Relaxed structures: TiPt7

In TiPt7, one Ti atom in 4 was replaced by Sc, Zr or Mo. All runs used one cell of 32 atoms, in which the atoms and the lattice relaxed.

Sc substituting for Ti in TiPt7 (C2/m), 1 in 4, relaxed in r2SCAN:
{"group": "C2/m", "cell": {"a": 11.11, "b": 11.106, "c": 8.389, "beta": 109.3}, "sites": [["Pt", "4g", 0, 0.252, 0], ["Pt", "4i", 0.1267, 0.5, 0.5084], ["Pt", "4i", 0.127, 0, 0.5065], ["Pt", "4i", 0.2481, 0.5, 0.0004], ["Pt", "8j", 0.0647, 0.3754, 0.7597], ["Pt", "8j", 0.066, 0.1268, 0.7565], ["Pt", "8j", 0.1226, 0.2504, 0.4902], ["Pt", "8j", 0.1848, 0.3755, 0.241], ["Pt", "8j", 0.1875, 0.1267, 0.2428], ["Sc", "2a", 0, 0, 0], ["Ti", "2b", 0, 0.5, 0], ["Ti", "4e", 0.25, 0.25, 0]]}

Sc substituting for Ti in TiPt7 (C2/m), 1 in 4, relaxed in PBEsol:
{"group": "C2/m", "cell": {"a": 11.043, "b": 11.04, "c": 8.342, "beta": 109.29}, "sites": [["Pt", "4g", 0, 0.2521, 0], ["Pt", "4i", 0.1265, 0.5, 0.5075], ["Pt", "4i", 0.1268, 0, 0.5058], ["Pt", "4i", 0.248, 0.5, 0.0004], ["Pt", "8j", 0.0645, 0.3754, 0.7588], ["Pt", "8j", 0.0657, 0.1266, 0.7559], ["Pt", "8j", 0.1229, 0.2504, 0.4913], ["Pt", "8j", 0.1851, 0.3754, 0.2419], ["Pt", "8j", 0.1875, 0.1265, 0.2434], ["Sc", "2a", 0, 0, 0], ["Ti", "2b", 0, 0.5, 0], ["Ti", "4e", 0.25, 0.25, 0]]}

Zr substituting for Ti in TiPt7 (C2/m), 1 in 4, relaxed in r2SCAN:
{"group": "C2/m", "cell": {"a": 11.135, "b": 11.131, "c": 8.397, "beta": 109.33}, "sites": [["Pt", "4g", 0, 0.2526, 0], ["Pt", "4i", 0.1264, 0.5, 0.5078], ["Pt", "4i", 0.127, 0, 0.5063], ["Pt", "4i", 0.2474, 0.5, 0.0001], ["Pt", "8j", 0.0644, 0.3756, 0.7594], ["Pt", "8j", 0.0664, 0.127, 0.7562], ["Pt", "8j", 0.1227, 0.2505, 0.4906], ["Pt", "8j", 0.1847, 0.3757, 0.241], ["Pt", "8j", 0.188, 0.1271, 0.2434], ["Ti", "2b", 0, 0.5, 0], ["Ti", "4e", 0.25, 0.25, 0], ["Zr", "2a", 0, 0, 0]]}

Zr substituting for Ti in TiPt7 (C2/m), 1 in 4, relaxed in PBEsol:
{"group": "C2/m", "cell": {"a": 11.065, "b": 11.063, "c": 8.351, "beta": 109.32}, "sites": [["Pt", "4g", 0, 0.2526, 0], ["Pt", "4i", 0.1263, 0.5, 0.5069], ["Pt", "4i", 0.1268, 0, 0.5056], ["Pt", "4i", 0.2474, 0.5, 0.0002], ["Pt", "8j", 0.0642, 0.3756, 0.7585], ["Pt", "8j", 0.0661, 0.1269, 0.7555], ["Pt", "8j", 0.1229, 0.2504, 0.4915], ["Pt", "8j", 0.185, 0.3756, 0.2419], ["Pt", "8j", 0.188, 0.1269, 0.2441], ["Ti", "2b", 0, 0.5, 0], ["Ti", "4e", 0.25, 0.25, 0], ["Zr", "2a", 0, 0, 0]]}

Mo substituting for Ti in TiPt7 (C2/m), 1 in 4, relaxed in r2SCAN:
{"group": "C2/m", "cell": {"a": 11.118, "b": 11.118, "c": 8.351, "beta": 109.43}, "sites": [["Mo", "2a", 0, 0, 0], ["Pt", "4g", 0, 0.2477, 0], ["Pt", "4i", 0.1266, 0.5, 0.5076], ["Pt", "4i", 0.1274, 0, 0.5087], ["Pt", "4i", 0.2481, 0, 0.0012], ["Pt", "8j", 0.0646, 0.3752, 0.7605], ["Pt", "8j", 0.0652, 0.1253, 0.7592], ["Pt", "8j", 0.1235, 0.2503, 0.494], ["Pt", "8j", 0.1843, 0.3755, 0.2387], ["Pt", "8j", 0.1854, 0.1254, 0.2418], ["Ti", "2b", 0, 0.5, 0], ["Ti", "4e", 0.25, 0.25, 0]]}

Mo substituting for Ti in TiPt7 (C2/m), 1 in 4, relaxed in PBEsol:
{"group": "C2/m", "cell": {"a": 11.05, "b": 11.05, "c": 8.31, "beta": 109.41}, "sites": [["Mo", "2a", 0, 0, 0], ["Pt", "4g", 0, 0.2481, 0], ["Pt", "4i", 0.1265, 0.5, 0.5069], ["Pt", "4i", 0.1271, 0, 0.5077], ["Pt", "4i", 0.2484, 0, 0.0011], ["Pt", "8j", 0.0644, 0.3752, 0.7595], ["Pt", "8j", 0.065, 0.1252, 0.7585], ["Pt", "8j", 0.1236, 0.2502, 0.4946], ["Pt", "8j", 0.1846, 0.3754, 0.2398], ["Pt", "8j", 0.1856, 0.1254, 0.2424], ["Ti", "2b", 0, 0.5, 0], ["Ti", "4e", 0.25, 0.25, 0]]}
